Relaxed structures: TaFeP

In TaFeP, every Fe atom was replaced by Ti, Co, Ni or Ru. Each began in the structure of TaFeP, and the atoms and the lattice relaxed within its symmetry.

TaFeP (Pnma), relaxed in PBEsol (VASP):
{"group": "Pnma", "cell": {"a": 6.062, "b": 3.559, "c": 6.871}, "sites": [["Fe", "4c", 0.1418, 0.25, 0.4368], ["P", "4c", 0.2228, 0.75, 0.6191], ["Ta", "4c", 0.0217, 0.25, 0.8234]]}

TaTiP (Pnma), relaxed in PBEsol (VASP):
{"group": "Pnma", "cell": {"a": 6.458, "b": 3.403, "c": 7.932}, "sites": [["P", "4c", 0.2385, 0.75, 0.6401], ["Ta", "4c", 0.0325, 0.25, 0.8294], ["Ti", "4c", 0.1416, 0.25, 0.4378]]}

TaCoP (Pnma), relaxed in r2SCAN (VASP):
{"group": "Pnma", "cell": {"a": 6.082, "b": 3.568, "c": 6.903}, "sites": [["Co", "4c", 0.1479, 0.25, 0.4362], ["P", "4c", 0.2201, 0.75, 0.6205], ["Ta", "4c", 0.0248, 0.25, 0.8282]]}

TaCoP (Pnma), relaxed in PBEsol (VASP):
{"group": "Pnma", "cell": {"a": 6.051, "b": 3.566, "c": 6.877}, "sites": [["Co", "4c", 0.1481, 0.25, 0.4364], ["P", "4c", 0.221, 0.75, 0.6204], ["Ta", "4c", 0.0247, 0.25, 0.8272]]}

TaNiP (Pnma), relaxed in r2SCAN (VASP):
{"group": "Pnma", "cell": {"a": 6.088, "b": 3.559, "c": 7.065}, "sites": [["Ni", "4c", 0.1508, 0.25, 0.4303], ["P", "4c", 0.216, 0.75, 0.6224], ["Ta", "4c", 0.021, 0.25, 0.8346]]}

TaNiP (Pnma), relaxed in PBEsol (VASP):
{"group": "Pnma", "cell": {"a": 6.054, "b": 3.554, "c": 7.037}, "sites": [["Ni", "4c", 0.1511, 0.25, 0.4311], ["P", "4c", 0.2172, 0.75, 0.6224], ["Ta", "4c", 0.0212, 0.25, 0.8333]]}

TaRuP (Pnma), relaxed in r2SCAN (VASP):
{"group": "Pnma", "cell": {"a": 6.306, "b": 3.713, "c": 7.166}, "sites": [["P", "4c", 0.2318, 0.75, 0.6247], ["Ru", "4c", 0.1452, 0.25, 0.4362], ["Ta", "4c", 0.0243, 0.25, 0.8285]]}

TaRuP (Pnma), relaxed in PBEsol (VASP):
{"group": "Pnma", "cell": {"a": 6.265, "b": 3.704, "c": 7.14}, "sites": [["P", "4c", 0.2325, 0.75, 0.6246], ["Ru", "4c", 0.1451, 0.25, 0.437], ["Ta", "4c", 0.0246, 0.25, 0.8276]]}

TaRuP (Pnma), held on the lattice of TaFeP, relaxed in r2SCAN (VASP):
{"group": "Pnma", "cell": {"a": 6.085, "b": 3.569, "c": 6.882}, "sites": [["P", "4c", 0.2335, 0.75, 0.6256], ["Ru", "4c", 0.1453, 0.25, 0.4372], ["Ta", "4c", 0.0246, 0.25, 0.8282]]}

TaRuP (Pnma), held on the lattice of TaFeP, relaxed in PBEsol (VASP):
{"group": "Pnma", "cell": {"a": 6.062, "b": 3.559, "c": 6.871}, "sites": [["P", "4c", 0.2339, 0.75, 0.6259], ["Ru", "4c", 0.1454, 0.25, 0.4378], ["Ta", "4c", 0.025, 0.25, 0.8279]]}
